Relaxed structures: Si3As4

In Si3As4, every As atom was replaced by P, Sb or Bi. Each began in the structure of Si3As4, and the atoms and the lattice relaxed within its symmetry.

Si3As4 (P-43m), relaxed in WC (GPAW):
{"group": "P-43m", "cell": {"a": 5.296}, "sites": [["As", "4e", 0.2815, 0.2815, 0.2815], ["Si", "3d", 0, 0, 0.5]]}

Si3As4 (P-43m), relaxed in SCAN (VASP):
{"group": "P-43m", "cell": {"a": 5.314}, "sites": [["As", "4e", 0.2767, 0.2767, 0.2767], ["Si", "3d", 0, 0, 0.5]]}

Si3P4 (P-43m), relaxed in WC (GPAW):
{"group": "P-43m", "cell": {"a": 5.038}, "sites": [["P", "4e", 0.2791, 0.2791, 0.2791], ["Si", "3d", 0, 0, 0.5]]}

Si3P4 (P-43m), relaxed in SCAN (VASP):
{"group": "P-43m", "cell": {"a": 5.067}, "sites": [["P", "4e", 0.2724, 0.2724, 0.2724], ["Si", "3d", 0, 0, 0.5]]}

Si3Sb4 (P-43m), relaxed in PBEsol (VASP):
{"group": "P-43m", "cell": {"a": 5.76}, "sites": [["Sb", "4e", 0.2833, 0.2833, 0.2833], ["Si", "3d", 0, 0, 0.5]]}

Si3Sb4 (P-43m), relaxed in WC (GPAW):
{"group": "P-43m", "cell": {"a": 5.751}, "sites": [["Sb", "4e", 0.2828, 0.2828, 0.2828], ["Si", "3d", 0, 0, 0.5]]}

Si3Sb4 (P-43m), relaxed in SCAN (VASP):
{"group": "P-43m", "cell": {"a": 5.778}, "sites": [["Sb", "4e", 0.2819, 0.2819, 0.2819], ["Si", "3d", 0, 0, 0.5]]}

Si3Bi4 (P-43m), relaxed in PBEsol (VASP):
{"group": "P-43m", "cell": {"a": 5.974}, "sites": [["Bi", "4e", 0.2821, 0.2821, 0.2821], ["Si", "3d", 0, 0, 0.5]]}

Si3Bi4 (P-43m), relaxed in WC (GPAW):
{"group": "P-43m", "cell": {"a": 5.972}, "sites": [["Bi", "4e", 0.2823, 0.2823, 0.2823], ["Si", "3d", 0, 0, 0.5]]}

Si3Bi4 (P-43m), relaxed in SCAN (VASP):
{"group": "P-43m", "cell": {"a": 5.99}, "sites": [["Bi", "4e", 0.2813, 0.2813, 0.2813], ["Si", "3d", 0, 0, 0.5]]}

Si3P4 (P-43m), held on the lattice of Si3As4, relaxed in r2SCAN (VASP):
{"group": "P-43m", "cell": {"a": 5.327}, "sites": [["P", "4e", 0.2641, 0.2641, 0.2641], ["Si", "3d", 0, 0, 0.5]]}

Si3P4 (P-43m), held on the lattice of Si3As4, relaxed in PBEsol (VASP):
{"group": "P-43m", "cell": {"a": 5.292}, "sites": [["P", "4e", 0.2688, 0.2688, 0.2688], ["Si", "3d", 0, 0, 0.5]]}

Si3P4 (P-43m), held on the lattice of Si3As4, relaxed in WC (GPAW):
{"group": "P-43m", "cell": {"a": 5.296}, "sites": [["P", "4e", 0.2692, 0.2692, 0.2692], ["Si", "3d", 0, 0, 0.5]]}

Si3P4 (P-43m), held on the lattice of Si3As4, relaxed in SCAN (VASP):
{"group": "P-43m", "cell": {"a": 5.315}, "sites": [["P", "4e", 0.2644, 0.2644, 0.2644], ["Si", "3d", 0, 0, 0.5]]}
